Relaxed structures: Co5Al6

In Co5Al6, one Co atom in 15 (14-fold site) was replaced by Fe, Ni or Pt. All runs used one cell of 33 atoms, in which the atoms and the lattice relaxed.

Co5Al6 (C2/m), relaxed in SOGGA (VASP):
{"group": "C2/m", "cell": {"a": 6.837, "b": 11.961, "c": 3.994, "beta": 125.72}, "sites": [["Al", "4i", 0.2365, 0.5, 0.2369], ["Al", "8j", 0.243, 0.337, 0.7429], ["Co", "2a", 0, 0, 0], ["Co", "4g", 0, 0.3265, 0], ["Co", "4h", 0, 0.1624, 0.5]]}

Fe substituting for Co (14-fold site) in Co5Al6 (C2/m), 1 in 15, relaxed in r2SCAN (our DFT code):
33
Lattice="-4.0017 -5.5705 0 2.0009 2.7853 5.9967 -8.0016 5.5692 0" pbc="T T T"
Al -6.004 -4.107 0.008
Al -6 -1.467 0.002
Al -1.999 -1.464 0.008
Co -8.002 -0.001 0
Al -10.005 1.465 0.002
Co -10 -0.006 1.943
Co -6.004 0.004 1.943
Fe -2.001 0 1.935
Al -4.012 -4.15 1.971
Al -3.991 -1.421 1.971
Al -8.002 1.427 1.965
Al -3.99 1.421 1.969
Al -8.012 4.148 1.969
Al -4.001 4.141 1.965
Co -10.006 2.759 2.071
Co -6.001 2.784 2.065
Co -1.997 2.81 2.071
Co -8.002 -0.001 3.927
Co -4.012 -0.002 3.943
Co -7.991 5.571 3.943
Al -6.004 -1.356 4.034
Al -2 -1.355 4.012
Al -6.003 1.357 4.03
Al -2.001 1.354 4.012
Al -6 4.212 4.03
Al -5.999 6.925 4.034
Co -7.997 2.781 4.055
Co -4.005 2.788 4.055
Co 0 2.785 4.056
Co -9.993 2.788 5.984
Co -2.01 2.78 5.984
Al -3.999 4.252 5.996
Al -4.002 6.887 5.996

Fe substituting for Co (14-fold site) in Co5Al6 (C2/m), 1 in 15, relaxed in PBEsol (our DFT code):
33
Lattice="-4.0027 -5.5616 0 2.0014 2.7808 5.9937 -8.0018 5.559 0" pbc="T T T"
Al -6.005 -4.099 0.005
Al -6 -1.463 0.001
Al -1.999 -1.464 0.005
Co -8.003 -0.002 0
Al -10.006 1.459 0.001
Al -6 1.462 0
Al -6.003 4.096 0
Co -10.001 -0.007 1.944
Co -6.005 0.003 1.944
Fe -2.001 0 1.933
Al -4.011 -4.141 1.966
Al -3.993 -1.421 1.966
Al -8.003 1.424 1.96
Al -3.993 1.42 1.964
Al -8.01 4.138 1.964
Al -4.001 4.134 1.96
Co -10.006 2.755 2.072
Co -6.002 2.779 2.067
Co -1.997 2.803 2.072
Co -8.003 -0.002 3.924
Co -4.01 -0.002 3.937
Co -7.993 5.56 3.937
Al -6.004 -1.354 4.036
Al -2 -1.352 4.016
Al -6.003 1.353 4.033
Al -2.001 1.351 4.016
Al -6.001 4.206 4.033
Al -5.999 6.912 4.036
Co -7.998 2.776 4.051
Co -4.005 2.783 4.051
Co 0.001 2.78 4.052
Co -9.997 2.783 5.983
Co -2.006 2.776 5.983

Fe substituting for Co (14-fold site) in Co5Al6 (C2/m), 1 in 15, relaxed in SOGGA (VASP):
33
Lattice="-3.9961 -5.5564 0 1.9981 2.7782 5.982 -7.9887 5.5537 0" pbc="T T T"
Al -5.995 -4.094 0.005
Al -5.99 -1.462 0.001
Al -1.996 -1.463 0.005
Co -7.99 -0.002 0
Al -9.99 1.459 0.001
Al -5.99 1.461 0
Al -5.993 4.092 0
Co -9.985 -0.006 1.942
Co -5.995 0.003 1.942
Fe -1.997 0 1.931
Al -4.004 -4.136 1.958
Al -3.987 -1.422 1.958
Al -7.989 1.424 1.953
Al -3.987 1.421 1.956
Al -7.997 4.132 1.956
Al -3.994 4.128 1.953
Co -9.99 2.753 2.073
Co -5.992 2.776 2.069
Co -1.994 2.799 2.073
Co -7.99 -0.002 3.911
Co -4.004 -0.002 3.923
Co -7.98 5.555 3.923
Al -5.995 -1.351 4.032
Al -1.997 -1.349 4.012
Al -5.993 1.35 4.029
Al -1.998 1.349 4.012
Co -7.986 2.773 4.041
Co -3.998 2.78 4.041
Co 0.001 2.778 4.042
Al -5.991 4.203 4.029
Al -5.989 6.904 4.032
Co -9.981 2.78 5.972
Co -2.003 2.773 5.972

Fe substituting for Co (14-fold site) in Co5Al6 (C2/m), 1 in 15, relaxed in HSE06 (our DFT code):
33
Lattice="-3.9781 -5.5438 0 1.9891 2.7719 5.9796 -7.957 5.5443 0" pbc="T T T"
Al -5.969 -4.093 0.015
Al -5.966 -1.465 0.003
Al -1.988 -1.451 0.015
Co -7.957 0 0
Al -9.947 1.466 0.003
Co -9.943 -0.006 1.927
Co -5.971 0.007 1.927
Fe -1.989 0 1.929
Al -3.993 -4.133 1.974
Al -3.964 -1.411 1.974
Al -7.957 1.423 1.969
Al -3.963 1.41 1.972
Al -7.972 4.134 1.972
Al -3.978 4.122 1.969
Co -9.95 2.742 2.066
Co -5.968 2.772 2.055
Co -1.986 2.803 2.066
Co -7.957 0 3.914
Co -3.993 -0.001 3.937
Co -7.943 5.545 3.937
Al -5.969 -1.35 4.013
Al -1.989 -1.348 3.987
Al -1.99 1.348 3.987
Al -5.969 1.353 4.006
Al -5.967 4.191 4.006
Al -5.966 6.894 4.013
Co -7.95 2.769 4.052
Co -3.985 2.776 4.052
Co 0 2.772 4.055
Co -9.931 2.777 5.963
Co -2.004 2.767 5.963
Al -3.976 4.235 5.978
Al -3.981 6.853 5.978

Fe substituting for Co (14-fold site) in Co5Al6 (C2/m), 1 in 15, relaxed in HISS (our DFT code):
33
Lattice="-3.9544 -5.5103 0 1.9772 2.7551 5.9494 -7.9148 5.5146 0" pbc="T T T"
Al -5.933 -4.071 0.016
Al -5.933 -1.451 0.004
Al -1.977 -1.438 0.016
Al -9.892 1.456 0.004
Co -9.887 -0.004 1.917
Co -5.939 0.01 1.917
Fe -1.978 0.001 1.922
Al -3.969 -4.109 1.97
Al -3.942 -1.4 1.97
Al -7.914 1.415 1.966
Al -3.942 1.402 1.967
Co -5.936 2.758 2.042
Al -7.929 4.114 1.967
Al -3.957 4.101 1.966
Co -9.895 2.729 2.055
Co -1.976 2.787 2.055
Co -7.913 0.003 3.897
Co -3.971 0.001 3.918
Co -7.9 5.515 3.918
Al -5.936 -1.342 3.986
Al -1.978 -1.343 3.962
Al -5.936 1.35 3.978
Al -1.979 1.344 3.962
Co -7.907 2.754 4.029
Co -3.965 2.762 4.029
Co -0.001 2.756 4.034
Al -5.935 4.166 3.978
Al -5.935 6.858 3.986
Co -9.878 2.764 5.933
Co -5.936 2.758 5.949
Co -1.994 2.752 5.933
Al -3.955 4.209 5.947
Al -3.962 6.817 5.947

Ni substituting for Co (14-fold site) in Co5Al6 (C2/m), 1 in 15, relaxed in r2SCAN (our DFT code):
33
Lattice="-4.0068 -5.5663 0 2.0034 2.7832 5.9914 -8.0124 5.5655 0" pbc="T T T"
Al -6.009 -1.462 -0.001
Co -3.998 0.007 0.013
Co -0.008 -0.007 0.013
Al -10.016 1.461 -0.001
Al -3.987 -4.121 1.948
Al -4.026 -1.445 1.948
Co -10.019 0.001 1.946
Co -6.006 -0.002 1.946
Al -4.025 1.446 1.949
Al -7.994 4.119 1.949
Ni -2.003 0 1.955
Al -8.013 1.426 1.957
Al -4.006 4.139 1.957
Co -1.998 -2.761 2.08
Co -6.009 2.783 2.075
Co -2.009 2.761 2.08
Co -8.013 -0.001 3.916
Co -4.001 0.002 3.902
Co -0.005 -0.003 3.902
Al -6.011 -1.356 4.033
Al -6.01 1.353 4.034
Co -8.012 2.786 4.04
Co -4.007 2.78 4.04
Co 0 2.783 4.046
Al -6.009 4.213 4.034
Al -6.008 6.921 4.033
Al -2.003 -1.359 4.067
Al -2.004 1.358 4.067
Al -4.005 -1.305 5.98
Al -0.002 1.305 5.98
Co -6.009 2.783 5.99
Al -4.009 4.249 5.989
Al -4.003 6.883 5.989

Ni substituting for Co (14-fold site) in Co5Al6 (C2/m), 1 in 15, relaxed in PBEsol (our DFT code):
33
Lattice="-4.0061 -5.5624 0 2.003 2.7812 5.9889 -8.0074 5.559 0" pbc="T T T"
Al -6.006 -1.462 0
Co -3.996 0.006 0.013
Co -0.008 -0.007 0.013
Al -10.012 1.457 0
Al -3.987 -4.118 1.944
Al -4.024 -1.445 1.944
Co -10.015 -0.003 1.946
Co -6.003 -0.001 1.946
Al -4.021 1.444 1.943
Al -7.991 4.114 1.943
Ni -2.002 -0.001 1.957
Al -8.009 1.424 1.951
Al -4.003 4.134 1.951
Co -1.997 -2.76 2.081
Co -6.006 2.779 2.075
Co -2.007 2.759 2.081
Co -8.009 -0.002 3.911
Co -4 0.002 3.898
Co -0.004 -0.003 3.898
Al -6.008 -1.355 4.036
Al -6.008 1.35 4.036
Co -8.007 2.782 4.037
Co -4.005 2.776 4.037
Co 0.001 2.781 4.045
Al -6.004 4.208 4.036
Al -6.004 6.913 4.036
Al -2.002 -1.357 4.069
Al -2.002 1.356 4.069
Al -4.004 -1.306 5.979
Al 0 1.305 5.979
Co -6.006 2.779 5.986
Al -4.007 4.244 5.986
Al -3.999 6.876 5.986

Ni substituting for Co (14-fold site) in Co5Al6 (C2/m), 1 in 15, relaxed in SOGGA (VASP):
33
Lattice="-3.9997 -5.5574 0 1.9998 2.7787 5.9783 -7.9948 5.5541 0" pbc="T T T"
Al -5.997 -1.461 0
Co -3.99 0.006 0.013
Co -0.008 -0.008 0.013
Al -9.996 1.457 0
Al -3.981 -4.113 1.937
Al -4.017 -1.445 1.937
Co -9.999 -0.004 1.944
Co -5.994 -0.001 1.944
Al -7.997 1.424 1.945
Al -4.015 1.444 1.937
Al -7.978 4.108 1.937
Al -3.996 4.129 1.945
Ni -1.999 -0.001 1.955
Co -1.994 -2.758 2.083
Co -5.996 2.776 2.077
Co -2.004 2.757 2.083
Co -7.996 -0.002 3.899
Co -3.994 0.002 3.885
Co -0.005 -0.003 3.885
Al -5.998 -1.352 4.031
Al -5.998 1.347 4.032
Co -7.995 2.779 4.028
Co -3.998 2.774 4.028
Co 0.001 2.778 4.036
Al -5.995 4.206 4.032
Al -5.994 6.905 4.031
Al -1.999 -1.355 4.065
Al -1.999 1.353 4.065
Al -3.998 -1.304 5.968
Al -0.001 1.303 5.968
Co -5.996 2.776 5.976
Al -4.001 4.241 5.975
Al -3.992 6.869 5.975

Ni substituting for Co (14-fold site) in Co5Al6 (C2/m), 1 in 15, relaxed in HSE06 (our DFT code):
33
Lattice="-3.9856 -5.538 0 1.9928 2.769 5.9704 -7.9759 5.5415 0" pbc="T T T"
Co -3.979 0.009 0.013
Co -0.008 -0.008 0.013
Al -5.984 1.464 0
Al -5.979 4.079 0
Al -3.963 -4.096 1.946
Al -4.01 -1.441 1.946
Co -9.969 0.007 1.933
Co -5.979 -0.002 1.933
Ni -1.994 0.001 1.931
Al -4.012 1.445 1.948
Al -7.951 4.097 1.948
Al -7.973 1.423 1.959
Al -3.99 4.119 1.959
Co -1.986 -2.745 2.075
Co -2.001 2.746 2.075
Co -5.982 2.771 2.075
Co -7.974 0.002 3.902
Co -3.981 0.002 3.883
Co -0.006 -0.001 3.883
Al -5.982 -1.346 4.012
Al -5.981 1.346 4.015
Co -7.975 2.775 4.035
Co -3.988 2.768 4.035
Co -0.001 2.77 4.038
Al -5.982 4.196 4.015
Al -5.981 6.888 4.012
Al -1.991 -1.35 4.051
Al -1.996 1.351 4.051
Al -3.983 -1.29 5.952
Al -3.988 1.317 5.968
Al -0.004 1.291 5.952
Co -5.982 2.771 5.97
Al -7.975 4.226 5.968

Ni substituting for Co (14-fold site) in Co5Al6 (C2/m), 1 in 15, relaxed in HISS (our DFT code):
33
Lattice="-3.9601 -5.5107 0 1.98 2.7554 5.9386 -7.928 5.5163 0" pbc="T T T"
Co -7.925 0.004 -0.001
Co -3.955 0.01 0.013
Co -0.008 -0.008 0.013
Al -5.946 1.457 0.002
Al -5.944 4.061 0.002
Al -3.937 -4.076 1.943
Al -3.986 -1.433 1.943
Co -9.908 0.009 1.92
Co -5.943 -0.002 1.92
Ni -1.981 0.001 1.914
Al -3.989 1.439 1.945
Al -7.901 4.079 1.945
Al -7.924 1.417 1.955
Al -3.967 4.101 1.955
Co -1.973 -2.732 2.063
Co -1.989 2.734 2.063
Co -5.945 2.759 2.066
Co -7.925 0.004 3.883
Co -3.956 0.002 3.862
Co -0.006 -0.001 3.862
Al -5.945 -1.339 3.985
Al -1.978 -1.344 4.023
Al -5.945 1.342 3.988
Al -1.985 1.346 4.023
Co -7.928 2.763 4.018
Co -3.963 2.756 4.018
Co -0.001 2.756 4.018
Al -5.946 4.176 3.988
Al -5.945 6.857 3.985
Al -3.958 -1.282 5.917
Al -3.964 1.313 5.936
Al -0.005 1.284 5.917
Al -7.927 4.205 5.936

Pt substituting for Co (14-fold site) in Co5Al6 (C2/m), 1 in 15, relaxed in r2SCAN (our DFT code):
33
Lattice="-4.0243 -5.5914 0 2.0122 2.7957 6.0155 -8.0515 5.5935 0" pbc="T T T"
Co -8.051 0.001 0
Co -4.026 0.017 0.012
Co -8.051 5.578 0.012
Al -3.961 -4.116 1.953
Al -4.089 -1.475 1.953
Co -10.056 -0.001 1.957
Co -6.045 0.003 1.957
Pt -2.013 0 1.956
Al -8.049 1.428 1.971
Al -4.087 1.487 1.955
Al -7.99 4.108 1.955
Al -4.027 4.167 1.971
Co -10.047 2.809 2.088
Co -6.038 2.797 2.092
Co -2.03 2.785 2.088
Co -8.051 0.001 3.936
Co -4.026 0.009 3.912
Co -8.051 5.585 3.912
Al -6.043 -1.357 4.048
Al -6.033 6.951 4.048
Al -2.006 -1.389 4.122
Al -6.039 1.359 4.055
Al -2.019 1.389 4.122
Co -8.045 2.792 4.06
Co -4.031 2.802 4.06
Co 0 2.796 4.058
Al -6.038 4.236 4.055
Al -4.029 -1.264 5.957
Al -4.036 1.346 6.015
Al 0.004 1.265 5.957
Al -8.04 4.248 6.015
Al -4.036 4.272 6.014
Al -4.017 6.914 6.014

Pt substituting for Co (14-fold site) in Co5Al6 (C2/m), 1 in 15, relaxed in PBEsol (our DFT code):
33
Lattice="-4.0235 -5.5851 0 2.0118 2.7925 6.0126 -8.047 5.5851 0" pbc="T T T"
Co -8.047 0 0
Co -4.022 0.017 0.015
Co -8.049 5.569 0.015
Al -3.959 -4.111 1.948
Al -4.088 -1.474 1.948
Al -4.085 1.485 1.949
Al -7.985 4.1 1.949
Co -10.051 -0.003 1.956
Co -6.043 0.003 1.956
Pt -2.012 0 1.958
Al -8.046 1.425 1.966
Al -4.024 4.16 1.966
Co -10.041 2.808 2.089
Co -6.035 2.793 2.094
Co -2.029 2.777 2.089
Co -8.047 0 3.932
Co -4.022 0.009 3.905
Co -8.049 5.576 3.905
Al -6.04 -1.356 4.05
Al -6.03 6.941 4.05
Al -2.006 -1.387 4.125
Al -6.036 1.354 4.057
Al -2.018 1.387 4.125
Co -8.041 2.787 4.058
Co -4.03 2.799 4.058
Co 0 2.793 4.055
Al -6.035 4.231 4.057
Al -4.029 -1.265 5.954
Al -4.034 1.344 6.012
Al 0.006 1.265 5.954
Al -8.036 4.241 6.012
Al -4.034 4.265 6.011
Al -4.013 6.905 6.011

Pt substituting for Co (14-fold site) in Co5Al6 (C2/m), 1 in 15, relaxed in SOGGA (VASP):
33
Lattice="-4.0165 -5.5787 0 2.0082 2.7894 6.0007 -8.0328 5.5786 0" pbc="T T T"
Co -8.033 0 0
Co -4.013 0.017 0.016
Co -8.036 5.562 0.016
Al -3.953 -4.105 1.94
Al -4.08 -1.474 1.94
Al -4.077 1.484 1.942
Al -7.972 4.094 1.942
Co -10.033 -0.003 1.954
Co -6.032 0.003 1.954
Pt -2.008 0 1.955
Al -8.032 1.425 1.959
Al -4.017 4.154 1.959
Co -10.024 2.807 2.09
Co -6.025 2.789 2.095
Co -2.026 2.772 2.09
Co -8.033 0 3.919
Co -4.014 0.009 3.891
Co -8.036 5.569 3.891
Al -6.029 -1.354 4.044
Co -8.027 2.783 4.049
Co -4.022 2.795 4.049
Co 0 2.789 4.046
Al -6.02 6.932 4.044
Al -2.002 -1.383 4.119
Al -6.024 1.351 4.052
Al -2.014 1.383 4.119
Al -6.025 4.228 4.052
Al -4.022 -1.263 5.943
Al 0.005 1.263 5.943
Al -4.027 1.342 6
Al -8.022 4.237 6
Al -4.027 4.261 5.999
Al -4.006 6.896 5.999

Pt substituting for Co (14-fold site) in Co5Al6 (C2/m), 1 in 15, relaxed in HSE06 (our DFT code):
33
Lattice="-4.0016 -5.5659 0 2.0008 2.783 5.9958 -8.0111 5.5716 0" pbc="T T T"
Co -8.008 0.004 0.002
Co -4.006 0.017 0.008
Al -6.017 1.475 0
Al -5.998 4.098 0
Co -8.009 5.557 0.008
Co -10.002 0.004 1.943
Co -6.015 0.003 1.943
Pt -2.002 0.001 1.931
Al -3.937 -4.095 1.954
Al -4.069 -1.469 1.954
Al -8.007 1.425 1.972
Al -4.069 1.485 1.957
Al -7.946 4.089 1.957
Al -4.009 4.148 1.972
Co -9.996 2.796 2.086
Co -6.008 2.787 2.094
Co -2.02 2.777 2.086
Co -8.008 0.004 3.919
Co -4.005 0.008 3.894
Co -8.01 5.565 3.894
Al -6.014 -1.345 4.03
Al -6.008 1.352 4.038
Al -6.007 4.221 4.038
Al -6.002 6.919 4.03
Al -1.993 -1.379 4.1
Al -2.011 1.381 4.1
Co -8.005 2.782 4.059
Co -4.01 2.791 4.059
Co -0.001 2.784 4.052
Al -4.007 -1.248 5.932
Al 0.003 1.25 5.932
Al -4.019 1.342 5.995
Al -7.997 4.232 5.995

Pt substituting for Co (14-fold site) in Co5Al6 (C2/m), 1 in 15, relaxed in HISS (our DFT code):
33
Lattice="-3.977 -5.5395 0 1.9885 2.7698 5.9661 -7.9648 5.5472 0" pbc="T T T"
Co -7.961 0.005 0.003
Co -3.983 0.017 0.007
Al -5.982 1.468 0.001
Al -5.964 4.081 0.001
Co -7.963 5.533 0.007
Co -9.943 0.006 1.931
Co -5.979 0.004 1.931
Pt -1.99 0.001 1.915
Al -3.911 -4.077 1.953
Al -4.046 -1.46 1.953
Al -7.959 1.419 1.969
Al -4.047 1.479 1.956
Al -7.898 4.071 1.956
Al -3.986 4.131 1.969
Co -9.937 2.784 2.074
Co -5.973 2.775 2.084
Co -2.008 2.766 2.074
Co -7.961 0.005 3.902
Co -3.982 0.009 3.875
Co -7.964 5.541 3.875
Al -5.979 -1.339 4.003
Al -5.973 1.349 4.012
Co -7.959 2.77 4.043
Co -3.987 2.78 4.043
Co -0.002 2.771 4.035
Al -5.972 4.201 4.012
Al -5.966 6.889 4.003
Al -1.98 -1.374 4.072
Al -2 1.377 4.072
Al -3.982 -1.239 5.899
Al 0.002 1.242 5.899
Al -3.996 1.339 5.965
Al -7.949 4.211 5.965
